Relaxed structures: IrMn

Shear strain was applied to IrMn between [110] and [001]. The strain is the decrease of the right angle between them, in hundredths of a radian. Only the atoms relaxed in the strained cells.

IrMn (P4/mmm), spin-polarized, relaxed in r2SCAN (our DFT code):
{"group": "P4/mmm", "cell": {"a": 2.762, "c": 3.582}, "sites": [["Ir", "1d", 0.5, 0.5, 0.5], ["Mn", "1a", 0, 0, 0]]}

IrMn (P4/mmm), spin-polarized, relaxed in mBEEF (VASP):
{"group": "P4/mmm", "cell": {"a": 2.705, "c": 3.573}, "sites": [["Ir", "1d", 0.5, 0.5, 0.5], ["Mn", "1a", 0, 0, 0]]}

IrMn (P4/mmm), +1.8% shear strain between [110] and [001], spin-polarized, relaxed in r2SCAN (our DFT code):
{"group": "C2/m", "cell": {"a": 3.905, "b": 3.905, "c": 3.583, "beta": 91.03}, "sites": [["Ir", "2d", 0, 0.5, 0.5], ["Mn", "2a", 0, 0, 0]]}

IrMn (P4/mmm), +1.8% shear strain between [110] and [001], spin-polarized, relaxed in PBEsol (our DFT code):
{"group": "C2/m", "cell": {"a": 3.761, "b": 3.761, "c": 3.574, "beta": 91.03}, "sites": [["Ir", "2d", 0, 0.5, 0.5], ["Mn", "2a", 0, 0, 0]]}

IrMn (P4/mmm), +1.8% shear strain between [110] and [001], spin-polarized, relaxed in mBEEF (VASP):
{"group": "C2/m", "cell": {"a": 3.826, "b": 3.826, "c": 3.57, "beta": 91.03}, "sites": [["Ir", "2d", 0, 0.5, 0.5], ["Mn", "2a", 0, 0, 0]]}

IrMn (P4/mmm), +1.8% shear strain between [110] and [001], spin-polarized, relaxed in HSE06 (our DFT code):
{"group": "C2/m", "cell": {"a": 3.95, "b": 3.95, "c": 3.708, "beta": 91.03}, "sites": [["Ir", "2d", 0, 0.5, 0.5], ["Mn", "2a", 0, 0, 0]]}

IrMn (P4/mmm), +1.8% shear strain between [110] and [001], spin-polarized, relaxed in LDA (SIESTA):
{"group": "C2/m", "cell": {"a": 3.717, "b": 3.717, "c": 3.548, "beta": 91.03}, "sites": [["Ir", "2d", 0, 0.5, 0.5], ["Mn", "2a", 0, 0, 0]]}

IrMn (P4/mmm), +3.6% shear strain between [110] and [001], spin-polarized, relaxed in r2SCAN (our DFT code):
{"group": "C2/m", "cell": {"a": 3.906, "b": 3.905, "c": 3.583, "beta": 92.06}, "sites": [["Ir", "2d", 0, 0.5, 0.5], ["Mn", "2a", 0, 0, 0]]}

IrMn (P4/mmm), +3.6% shear strain between [110] and [001], spin-polarized, relaxed in mBEEF (VASP):
{"group": "C2/m", "cell": {"a": 3.826, "b": 3.826, "c": 3.571, "beta": 92.06}, "sites": [["Ir", "2d", 0, 0.5, 0.5], ["Mn", "2a", 0, 0, 0]]}

IrMn (P4/mmm), +3.6% shear strain between [110] and [001], spin-polarized, relaxed in HSE06 (our DFT code):
{"group": "C2/m", "cell": {"a": 3.951, "b": 3.95, "c": 3.709, "beta": 92.06}, "sites": [["Ir", "2d", 0, 0.5, 0.5], ["Mn", "2a", 0, 0, 0]]}

IrMn (P4/mmm), +3.6% shear strain between [110] and [001], spin-polarized, relaxed in LDA (SIESTA):
{"group": "C2/m", "cell": {"a": 3.718, "b": 3.717, "c": 3.548, "beta": 92.06}, "sites": [["Ir", "2d", 0, 0.5, 0.5], ["Mn", "2a", 0, 0, 0]]}

IrMn (P4/mmm), +5.4% shear strain between [110] and [001], spin-polarized, relaxed in r2SCAN (our DFT code):
{"group": "C2/m", "cell": {"a": 3.907, "b": 3.905, "c": 3.584, "beta": 93.1}, "sites": [["Ir", "2d", 0, 0.5, 0.5], ["Mn", "2a", 0, 0, 0]]}

IrMn (P4/mmm), +5.4% shear strain between [110] and [001], spin-polarized, relaxed in PBEsol (our DFT code):
{"group": "C2/m", "cell": {"a": 3.762, "b": 3.761, "c": 3.576, "beta": 93.09}, "sites": [["Ir", "2d", 0, 0.5, 0.5], ["Mn", "2a", 0, 0, 0]]}

IrMn (P4/mmm), +5.4% shear strain between [110] and [001], spin-polarized, relaxed in mBEEF (VASP):
{"group": "C2/m", "cell": {"a": 3.827, "b": 3.826, "c": 3.571, "beta": 93.09}, "sites": [["Ir", "2d", 0, 0.5, 0.5], ["Mn", "2a", 0, 0, 0]]}

IrMn (P4/mmm), +5.4% shear strain between [110] and [001], spin-polarized, relaxed in HSE06 (our DFT code):
{"group": "C2/m", "cell": {"a": 3.951, "b": 3.95, "c": 3.71, "beta": 93.09}, "sites": [["Ir", "2d", 0, 0.5, 0.5], ["Mn", "2a", 0, 0, 0]]}

IrMn (P4/mmm), +5.4% shear strain between [110] and [001], spin-polarized, relaxed in LDA (SIESTA):
{"group": "C2/m", "cell": {"a": 3.719, "b": 3.717, "c": 3.549, "beta": 93.09}, "sites": [["Ir", "2d", 0, 0.5, 0.5], ["Mn", "2a", 0, 0, 0]]}
